Relaxed structures: WMo6

In WMo6, every Mo atom was replaced by Nb or Ru. Each began in the structure of WMo6, and the atoms and the lattice relaxed within its symmetry.

WNb6 (C2/m), relaxed in r2SCAN (VASP):
{"group": "C2/m", "cell": {"a": 18.83, "b": 4.621, "c": 2.85, "beta": 95.85}, "sites": [["Nb", "4i", 0.0695, 0.5, 0.7149], ["Nb", "4i", 0.1407, 0, 0.4251], ["Nb", "4i", 0.2138, 0.5, 0.1427], ["W", "2a", 0, 0, 0]]}

WNb6 (C2/m), relaxed in PBEsol (VASP):
{"group": "C2/m", "cell": {"a": 18.673, "b": 4.584, "c": 2.819, "beta": 95.82}, "sites": [["Nb", "4i", 0.0697, 0.5, 0.7132], ["Nb", "4i", 0.1409, 0, 0.4261], ["Nb", "4i", 0.2139, 0.5, 0.1432], ["W", "2a", 0, 0, 0]]}

WRu6 (Immm), unstable to distortion according to a learned potential, relaxed in PBEsol (VASP):
{"group": "Immm", "cell": {"a": 2.679, "b": 4.163, "c": 17.395}, "sites": [["Ru", "4i", 0, 0, 0.1438], ["Ru", "4i", 0, 0, 0.4176], ["Ru", "4j", 0, 0.5, 0.2243], ["W", "2a", 0, 0, 0]]}

WRu6 (C2/m), held on the lattice of WMo6, relaxed in r2SCAN (VASP):
{"group": "C2/m", "cell": {"a": 18.133, "b": 4.464, "c": 2.737, "beta": 95.74}, "sites": [["Ru", "4i", 0.0853, 0.5, 0.6363], ["Ru", "4i", 0.1439, 0, 0.1754], ["Ru", "4i", 0.2232, 0.5, 0.2326], ["W", "2a", 0, 0, 0]]}

WRu6 (C2/m), held on the lattice of WMo6, relaxed in PBEsol (VASP):
{"group": "C2/m", "cell": {"a": 18.009, "b": 4.436, "c": 2.715, "beta": 95.77}, "sites": [["Ru", "4i", 0.0855, 0.5, 0.6301], ["Ru", "4i", 0.144, 0, 0.1726], ["Ru", "4i", 0.2235, 0.5, 0.2324], ["W", "2a", 0, 0, 0]]}
